Relaxed structures: TaNO

In TaNO, a fraction x of the Ta atoms was replaced by Nb. Every composition used one cell of 12 atoms with 4 of these sites, and the atoms and the lattice relaxed.

TaNb3N4O4 (P1), relaxed in PBEsol (VASP):
12
Lattice="4.9533 -0.0031 -0.0159 -0.0031 5.0208 0.0022 -0.8745 0.0027 5.0958" pbc="T T T"
N 2.751 1.274 0.101
O 4.514 4.135 0.761
Nb 1.265 0.243 1.106
Ta 3.254 2.749 1.437
O 0.002 1.631 1.765
N 1.763 3.798 2.434
N 2.311 1.236 2.651
O 4.072 3.388 3.307
Nb 0.827 2.27 3.659
Nb 2.802 4.782 3.976
O -0.435 0.882 4.314
N 1.328 3.736 4.982
